Relaxed structures: MnF2

In MnF2, one F atom in 16 was replaced by O, S or Se. All runs used one cell of 24 atoms, in which the atoms and the lattice relaxed.

MnF2 (P42/mnm), spin-polarized, relaxed in LAK (VASP):
{"group": "P4_2/mnm", "cell": {"a": 4.877, "c": 3.306}, "sites": [["F", "4g", 0.1966, 0.1966, 0.5], ["Mn", "2a", 0, 0, 0]]}

O substituting for F in MnF2 (P42/mnm), 1 in 16, spin-polarized, relaxed in PBEsol (VASP):
{"group": "Imm2", "cell": {"a": 6.866, "b": 12.951, "c": 6.767}, "sites": [["F", "2a", 0, 0, 0.282], ["F", "2b", 0, 0.5, 0.3079], ["F", "2b", 0, 0.5, 0.7003], ["F", "4d", 0, 0.2375, 0.3156], ["F", "4d", 0, 0.2458, 0.6987], ["F", "8e", 0.1973, 0.373, 0.0054], ["F", "8e", 0.2005, 0.1259, 0.9948], ["Mn", "2a", 0, 0, 0.9655], ["Mn", "2b", 0, 0.5, 0.0041], ["Mn", "4d", 0, 0.1172, 0.5097], ["Mn", "4d", 0, 0.248, 0.0069], ["Mn", "4d", 0, 0.3728, 0.5036], ["O", "2a", 0, 0, 0.6707]]}

S substituting for F in MnF2 (P42/mnm), 1 in 16, spin-polarized, relaxed in PBEsol (VASP):
{"group": "Imm2", "cell": {"a": 6.822, "b": 13.182, "c": 6.954}, "sites": [["F", "2a", 0, 0, 0.7063], ["F", "2b", 0, 0.5, 0.3011], ["F", "2b", 0, 0.5, 0.6963], ["F", "4d", 0, 0.2499, 0.3089], ["F", "4d", 0, 0.2559, 0.6973], ["F", "8e", 0.1933, 0.3707, 0.0196], ["F", "8e", 0.1948, 0.1238, 0.9748], ["Mn", "2a", 0, 0, 0.9851], ["Mn", "2b", 0, 0.5, 0.9983], ["Mn", "4d", 0, 0.1314, 0.5123], ["Mn", "4d", 0, 0.2479, 0.0059], ["Mn", "4d", 0, 0.3774, 0.4953], ["S", "2a", 0, 0, 0.296]]}

Se substituting for F in MnF2 (P42/mnm), 1 in 16, spin-polarized, relaxed in PBEsol (VASP) (doubtful):
{"group": "Imm2", "cell": {"a": 6.811, "b": 13.208, "c": 7.074}, "sites": [["F", "2a", 0, 0, 0.6946], ["F", "2b", 0, 0.5, 0.3007], ["F", "2b", 0, 0.5, 0.6965], ["F", "4d", 0, 0.2491, 0.3126], ["F", "4d", 0, 0.2585, 0.6991], ["F", "8e", 0.1925, 0.3699, 0.025], ["F", "8e", 0.196, 0.1264, 0.9683], ["Mn", "2a", 0, 0, 0.9687], ["Mn", "2b", 0, 0.5, 0.9978], ["Mn", "4d", 0, 0.1361, 0.5193], ["Mn", "4d", 0, 0.2477, 0.0103], ["Mn", "4d", 0, 0.3785, 0.4948], ["Se", "2a", 0, 0, 0.2963]]}

Se substituting for F in MnF2 (P42/mnm), 1 in 16, spin-polarized, relaxed in LAK (VASP) (doubtful):
{"group": "Imm2", "cell": {"a": 6.838, "b": 13.324, "c": 7.189}, "sites": [["F", "2a", 0, 0, 0.6859], ["F", "2b", 0, 0.5, 0.3016], ["F", "2b", 0, 0.5, 0.6976], ["F", "4d", 0, 0.2457, 0.314], ["F", "4d", 0, 0.2575, 0.6993], ["F", "8e", 0.1937, 0.3703, 0.0278], ["F", "8e", 0.1984, 0.13, 0.9669], ["Mn", "2a", 0, 0, 0.9599], ["Mn", "2b", 0, 0.5, 0.9993], ["Mn", "4d", 0, 0.1362, 0.5208], ["Mn", "4d", 0, 0.2485, 0.0103], ["Mn", "4d", 0, 0.3783, 0.4955], ["Se", "2a", 0, 0, 0.2968]]}
